Relaxed structures: MgTiN2

In MgTiN2, one N atom in 16 (next to 2 Mg and 3 Ti) was replaced by C, O or S. All runs used one cell of 32 atoms, in which the atoms and the lattice relaxed.

C substituting for N (next to 2 Mg and 3 Ti) in MgTiN2 (Pnma), 1 in 16, spin-polarized, relaxed in r2SCAN (VASP):
32
Lattice="-6.0857 4.2571 -0.0008 6.0857 4.2571 0.0008 -0.0009 -4.2571 -7.1201" pbc="T T T"
N 0.415 -3.193 -6.335
Mg -3.573 1.064 -6.318
N 0.438 1.064 -6.334
Mg 2.539 1.064 -6.252
Ti 0.474 -1.063 -6.213
Ti 0.474 3.191 -6.213
N -3.64 -1.065 -6.137
N 2.446 -1.063 -6.136
N -0.568 -1.068 -4.557
N -0.568 3.197 -4.557
Ti -2.567 3.163 -4.475
Ti 3.518 3.223 -4.474
C -2.629 1.064 -4.351
Mg -0.456 1.064 -4.421
N 3.466 1.064 -4.355
Mg -0.51 5.321 -4.417
N -3.467 3.192 -2.756
N 2.619 3.194 -2.755
Mg 0.505 -1.065 -2.708
Mg 0.505 3.194 -2.708
Ti -3.543 1.064 -2.593
N 0.599 1.064 -2.565
Ti 2.57 1.064 -2.646
N 0.56 5.321 -2.558
N -2.46 5.321 -1.004
N 3.633 5.321 -0.957
Ti -0.479 1.064 -0.915
Ti -0.481 5.321 -0.912
Mg -2.53 3.192 -0.847
N -0.431 3.193 -0.802
Mg 3.556 3.194 -0.846
N -0.431 7.449 -0.802

C substituting for N (next to 2 Mg and 3 Ti) in MgTiN2 (Pnma), 1 in 16, spin-polarized, relaxed in PBE (VASP):
32
Lattice="-6.1232 4.2791 -0.0016 6.1232 4.2791 0.0016 -0.0018 -4.2791 -7.1586" pbc="T T T"
N 0.413 -3.209 -6.371
Mg -3.598 1.07 -6.353
N 0.436 1.07 -6.37
Mg 2.552 1.07 -6.284
N -3.671 -1.071 -6.166
Ti 0.471 -1.068 -6.248
N 2.452 -1.069 -6.164
Ti 0.471 3.207 -6.248
N -0.579 -1.074 -4.587
N -0.579 3.213 -4.587
Ti -2.588 3.173 -4.499
Ti 3.535 3.246 -4.497
C -2.648 1.07 -4.375
Mg -0.463 1.07 -4.443
N 3.483 1.07 -4.375
Mg -0.52 5.349 -4.44
N -3.484 3.206 -2.774
N 2.639 3.213 -2.773
Mg 0.511 -1.07 -2.723
Ti 2.591 1.07 -2.663
Mg 0.511 3.21 -2.723
Ti -3.56 1.07 -2.61
N 0.61 1.07 -2.573
N 0.571 5.349 -2.566
N -2.468 5.349 -1.015
N 3.663 5.349 -0.967
Ti -0.477 1.07 -0.917
Mg -2.543 3.208 -0.852
Mg 3.58 3.211 -0.851
Ti -0.48 5.349 -0.915
N -0.431 3.21 -0.804
N -0.431 7.488 -0.804

O substituting for N (next to 2 Mg and 3 Ti) in MgTiN2 (Pnma), 1 in 16, relaxed in r2SCAN (VASP):
32
Lattice="-6.0552 4.2629 0.0321 6.0552 4.2629 -0.0321 0.0375 -4.2629 -7.0859" pbc="T T T"
N 0.467 -3.197 -6.254
N 0.445 1.066 -6.258
Mg 2.526 1.066 -6.295
Ti 0.499 -1.07 -6.177
Mg -3.494 1.066 -6.217
Ti 0.499 3.201 -6.177
N -3.571 -1.063 -6.09
N 2.484 -1.068 -6.122
N -0.573 -1.062 -4.507
Ti 3.531 3.084 -4.478
N -0.573 3.193 -4.507
O -2.554 1.066 -4.379
Mg -0.496 1.066 -4.385
N 3.487 1.066 -4.389
Ti -2.524 3.311 -4.446
Mg -0.448 5.329 -4.378
N -3.431 3.197 -2.753
N 2.624 3.197 -2.785
Mg 0.524 -1.062 -2.675
Mg 0.524 3.194 -2.675
Ti -3.485 1.066 -2.635
Ti 2.553 1.066 -2.633
N 0.592 1.066 -2.538
N 0.635 5.329 -2.54
N -2.452 5.329 -0.962
N 3.589 5.329 -1.031
Ti -0.467 1.066 -0.884
Mg 3.536 3.195 -0.877
Ti -0.467 5.329 -0.882
Mg -2.52 3.199 -0.845
N -0.429 3.196 -0.799
N -0.429 7.462 -0.799

O substituting for N (next to 2 Mg and 3 Ti) in MgTiN2 (Pnma), 1 in 16, relaxed in PBE (VASP):
32
Lattice="-6.0918 4.2876 0.0328 6.0918 4.2876 -0.0328 0.0383 -4.2876 -7.1273" pbc="T T T"
N 0.465 -3.216 -6.294
Mg -3.519 1.072 -6.254
N 0.442 1.072 -6.296
Mg 2.538 1.072 -6.336
Ti 0.497 -1.076 -6.216
N 2.492 -1.073 -6.154
Ti 0.497 3.22 -6.216
N -3.6 -1.071 -6.121
N -0.582 -1.07 -4.537
Ti 3.548 3.095 -4.504
N -0.582 3.213 -4.537
Ti -2.543 3.337 -4.471
O -2.573 1.072 -4.401
Mg -0.499 1.072 -4.409
N 3.504 1.072 -4.413
Mg -0.45 5.36 -4.402
N -3.447 3.219 -2.772
N 2.645 3.213 -2.804
Mg 0.53 -1.068 -2.691
Ti -3.5 1.072 -2.653
Mg 0.53 3.212 -2.691
Ti 2.572 1.072 -2.648
N 0.603 1.072 -2.546
N 0.648 5.36 -2.548
N -2.461 5.36 -0.971
N 3.617 5.36 -1.044
Ti -0.465 1.072 -0.887
Mg 3.56 3.213 -0.882
Ti -0.465 5.36 -0.884
Mg -2.532 3.218 -0.85
N -0.428 3.214 -0.802
N -0.428 7.505 -0.802

S substituting for N (next to 2 Mg and 3 Ti) in MgTiN2 (Pnma), 1 in 16, spin-polarized, relaxed in r2SCAN (VASP):
32
Lattice="-6.1066 4.3388 0.0264 6.1066 4.3388 -0.0264 0.0308 -4.3388 -7.1677" pbc="T T T"
Mg -3.687 1.085 -6.55
N 0.406 -3.254 -6.367
Mg 2.516 1.085 -6.377
N 0.433 1.085 -6.347
N -3.653 -1.121 -6.184
Ti 0.484 -1.085 -6.248
N 2.454 -1.048 -6.211
Ti 0.484 3.255 -6.248
N -0.53 -1.128 -4.548
S -2.526 1.085 -4.548
Ti 3.56 3.068 -4.527
N -0.53 3.298 -4.548
Ti -2.547 3.44 -4.5
Mg -0.207 1.085 -4.407
N 3.515 1.085 -4.447
Mg -0.407 5.424 -4.427
N 2.643 3.235 -2.802
N -3.464 3.274 -2.775
Mg 0.524 -1.088 -2.668
Ti 2.59 1.085 -2.659
Mg 0.524 3.257 -2.668
Ti -3.585 1.085 -2.527
N 0.635 1.085 -2.514
N 0.607 5.424 -2.504
N -2.477 5.424 -1.009
N 3.605 5.424 -0.992
Ti -0.496 1.085 -0.89
Mg -2.539 3.253 -0.855
Mg 3.567 3.255 -0.881
Ti -0.497 5.424 -0.863
N -0.455 3.254 -0.795
N -0.455 7.593 -0.795

S substituting for N (next to 2 Mg and 3 Ti) in MgTiN2 (Pnma), 1 in 16, spin-polarized, relaxed in PBE (VASP):
32
Lattice="-6.1433 4.3624 0.029 6.1433 4.3624 -0.029 0.0339 -4.3624 -7.2067" pbc="T T T"
Mg -3.712 1.091 -6.59
N 0.405 -3.272 -6.402
N 0.432 1.091 -6.382
Mg 2.529 1.091 -6.416
Ti 0.484 -1.092 -6.283
Ti 0.484 3.273 -6.283
N -3.68 -1.127 -6.211
N 2.463 -1.054 -6.24
N -0.539 -1.135 -4.577
S -2.538 1.091 -4.575
Ti 3.577 3.083 -4.551
N -0.539 3.316 -4.577
N 3.534 1.091 -4.47
Ti -2.566 3.46 -4.522
Mg -0.204 1.091 -4.428
Mg -0.409 5.453 -4.449
N -3.478 3.292 -2.794
N 2.665 3.252 -2.823
Mg 0.532 -1.094 -2.681
Ti 2.611 1.091 -2.677
Mg 0.532 3.276 -2.681
Ti -3.6 1.091 -2.544
N 0.649 1.091 -2.521
N 0.622 5.453 -2.511
N -2.486 5.453 -1.018
N 3.631 5.453 -1.005
Ti -0.494 1.091 -0.891
Mg -2.551 3.27 -0.858
Mg 3.592 3.274 -0.887
Ti -0.495 5.453 -0.865
N -0.455 3.271 -0.798
N -0.455 7.635 -0.798
